Relaxed structures: Ge4SSe2Te

In Ge4SSe2Te, every Ge atom was replaced by Sn or Pb. Each began in the structure of Ge4SSe2Te, and the atoms and the lattice relaxed within its symmetry.

Sn4SSe2Te (Pm), relaxed in rev-vdW-DF2 (VASP):
{"group": "Pm", "cell": {"a": 4.566, "b": 4.218, "c": 11.63, "beta": 90.06}, "sites": [["S", "1a", 0.0055, 0, 0.6437], ["Se", "1b", 0.514, 0.5, 0.8504], ["Se", "1b", 0.9704, 0.5, 0.3606], ["Sn", "1a", 0.1019, 0, 0.8681], ["Sn", "1a", 0.3693, 0, 0.3971], ["Sn", "1b", 0.6344, 0.5, 0.6167], ["Sn", "1b", 0.9301, 0.5, 0.12], ["Te", "1a", 0.4743, 0, 0.1433]]}

Pb4SSe2Te (Pm), relaxed in rev-vdW-DF2 (VASP):
{"group": "Pm", "cell": {"a": 4.421, "b": 4.394, "c": 12.42, "beta": 90.04}, "sites": [["Pb", "1a", 0.2588, 0, 0.8629], ["Pb", "1a", 0.2592, 0, 0.3869], ["Pb", "1b", 0.7472, 0.5, 0.1244], ["Pb", "1b", 0.7818, 0.5, 0.6247], ["S", "1a", 0.2226, 0, 0.6253], ["Se", "1b", 0.7434, 0.5, 0.8723], ["Se", "1b", 0.7442, 0.5, 0.378], ["Te", "1a", 0.2427, 0, 0.1254]]}

Sn4SSe2Te (Pm), held on the lattice of Ge4SSe2Te, relaxed in rev-vdW-DF2 (VASP):
{"group": "Pm", "cell": {"a": 4.47, "b": 3.921, "c": 11.02, "beta": 90.64}, "sites": [["S", "1a", 0.0152, 0, 0.6404], ["Se", "1b", 0.5208, 0.5, 0.8556], ["Se", "1b", 0.9591, 0.5, 0.3614], ["Sn", "1a", 0.0856, 0, 0.8744], ["Sn", "1a", 0.3752, 0, 0.4046], ["Sn", "1b", 0.6202, 0.5, 0.6124], ["Sn", "1b", 0.9476, 0.5, 0.1088], ["Te", "1a", 0.4763, 0, 0.1423]]}
